Monoclinic Mg4ZnCdS6 from first principles

Mg4ZnCdS6 was modelled from Mg2ZnO3 (C2/c; itself made from MgO by substitution) by replacing 50% of the Zn by Cd in an ordered pattern, then replacing O by S.

We optimised the atoms and lattice with plane-wave HSE06 in VASP, keeping the symmetry. We then ran TPSS (Quantum ESPRESSO) on the result. For comparison we relaxed it with r2SCAN (VASP).

Computing times, on virtual CPUs of a shared Intel Xeon server
Method | k-points | One run
HSE06 (VASP) | 2×2×2 | not given
r2SCAN (VASP) | 5×5×4 | not given
TPSS (Quantum ESPRESSO) | 5×5×4 | 14 min on 8 CPUs
DD-PBE0 (VASP) | 3×3×2 | not given
One run is the wall time to compute the 12-atom cell from scratch, at fixed geometry with those k-points, plus any analysis of its bands, orbitals and charges, which differs between methods. One run of DD-PBE0 (VASP) leaves out the run for its permittivity. Semilocal runs correct the energies, forces and stresses of HSE06 (VASP) for a coarse k-mesh, and a single run's time leaves them out.

The formation energy's elemental references include the S8 molecule. Optical values are for the mean permittivity over polarisations, from direct transitions, broadened by 0.1 eV or more, and lack excitons, local fields and phonons. They have a k-mesh of their own (8×8×6), which can leave them a few per cent off. For HSE06 they come from its own bands, often on a coarser mesh. The onset of absorption is not the band gap. In tests on known crystals, it was typically 23% too low in PBEsol and 8% too low in r2SCAN, but 9% too high with the hybrid HSE06. In tests on transparent crystals, the index at 589 nm was typically 11% too high in PBEsol and 6% too high in r2SCAN, and 3 or 4% off with the hybrid HSE06. The HSE06 k-mesh is coarse, which can put its gap about 0.1 eV off.

Band gap (eV): HSE06 gives 2.36, r2SCAN gives 1.87, TPSS gives 1.65
Formation energy (eV/atom): HSE06 gives −1.235, r2SCAN gives −1.335
Volume per atom (Å³): HSE06 gives 17.80, r2SCAN gives 17.84
Onset of strong absorption (10 per μm), in eV: HSE06 gives 4.56, r2SCAN gives 3.97
Reflectance at 589 nm (%): HSE06 gives 17.9, r2SCAN gives 19.8
Refractive index at 589 nm: HSE06 gives 2.47, r2SCAN gives 2.60

In HSE06 the valence edge is mainly S p; the conduction edge is mainly Zn s, Cd s and Mg s.

The crystal is monoclinic (C2). Its primitive cell in extended XYZ format, in Å:
12
Lattice="-5.5341 -1.087 3.0096 5.5341 -1.087 3.0096 0 6.4053 0.0235" pbc="T T T"
S -0.904 -0.483 1.486
S 0.965 -1.604 4.541
S 2.702 1.556 4.474
S 2.702 -0.527 1.557
S -0.904 1.512 4.545
S 0.965 2.633 1.49
Mg -4.607 3.717 3.027
Mg 2.747 3.717 3.027
Mg 4.616 0.514 3.015
Mg -2.746 0.514 3.015
Cd -0.922 3.717 3.027
Zn 0.92 0.514 3.015